Magnetic moments of TaNb2Fe3Si3 (Ima2)

The starting structure is that of NbRuSi (Ima2), with Ru replaced by Fe, and the Nb on one of its sites replaced by Ta.

VASP relaxed the atoms and the lattice in PBE, with PBE PAW potentials (Si, Fe_pv, Nb_pv, Ta_pv), a 520 eV cutoff, Gaussian smearing of 0.1 eV and 6×6×6 k-points along the computed cell's own vectors. The spins are collinear and spin–orbit coupling is left out, so no moment has an orbital part. An atom's moment is the part within a sphere round it, so the atoms' moments needn't add up to the cell's. In a test, such moments on V to Ni lay typically 0.2 to 0.4 μB from measured ordered moments. In a test, a search of spin orders like the one below ended with antiparallel spins for three in four known antiferromagnets, and with parallel ones for seven in eight ferromagnets.

Computing times, on virtual CPUs of a shared Intel Xeon server
Method | k-points | Work | Runs | Total CPU time
PBE (VASP) | 6×6×6 | 1 cell of 18 atoms, relaxed | 7 | 16 h
A total includes any relaxation, mostly from another method's geometry, and further runs for band edges, spin states, other properties or references, whose cells and meshes can differ.

The PBE formation energy is against the pure elements, each relaxed by the same method, and has no fitted corrections. In a test on known compounds, such values lay typically 0.05 eV per atom from measured enthalpies, and over 0.18 in one case of ten. It doesn't show whether the crystal is stable against other compounds.

The crystal is orthorhombic (Ima2). Its 18-atom cell in JSON:
{"lattice_angstrom": [[-3.5006, 5.4849, 3.2057], [3.5006, -5.4849, 3.2057], [3.5006, 5.4849, -3.2057]], "species": ["Si", "Si", "Si", "Si", "Si", "Si", "Fe", "Fe", "Fe", "Fe", "Fe", "Fe", "Nb", "Nb", "Nb", "Nb", "Ta", "Ta"], "fractional": [[0.5188, 0.2451, 0.7737], [0.4714, 0.7451, 0.2263], [0.1728, 0.5006, 0.6623], [0.8383, 0.5105, 0.3377], [0.1728, 0.0105, 0.1722], [0.8383, 0.0006, 0.8278], [0.7478, 0.2478, 0.5], [0.7478, 0.7478, 0.0], [0.2543, 0.3474, 0.8427], [0.5047, 0.4116, 0.1573], [0.2543, 0.9116, 0.4069], [0.5047, 0.8474, 0.5931], [0.9409, 0.4743, 0.9666], [0.5076, 0.9743, 0.0334], [0.0891, 0.8377, 0.7514], [0.0863, 0.3377, 0.2486], [0.5084, 0.4539, 0.5545], [0.8994, 0.9539, 0.4455]]}

Spin moments in μB, in the same order of atoms:
PBE: 0.00 0.00 0.00 0.00 0.00 0.00 1.51 −1.51 −1.00 −1.00 1.00 1.00 0.00 0.00 0.00 0.00 0.00 0.00

Property | Method and value
Net spin moment of the 18-atom cell | PBE gives 0.00 μB
Formation energy | PBE gives −0.583 eV/atom
Volume | PBE gives 13.68 Å³ per atom

In PBE the state given has antiparallel spins that cancel, and no gap or one of under 0.1 eV. Its spins started with sizes of 3 μB on Fe. The crystal was first relaxed from a start with parallel spins, and two other patterns of signs were then tried at that geometry. The lower lay 4 meV per atom of Fe below the first state, so it was relaxed in its turn and is the one given. The first had parallel spins, with a net moment of 5.42 μB for this cell. So small a difference leaves the true order open. The relaxation kept the symmetry of the atoms and their starting spins. Any distortions of under 0.02 Å were then averaged out.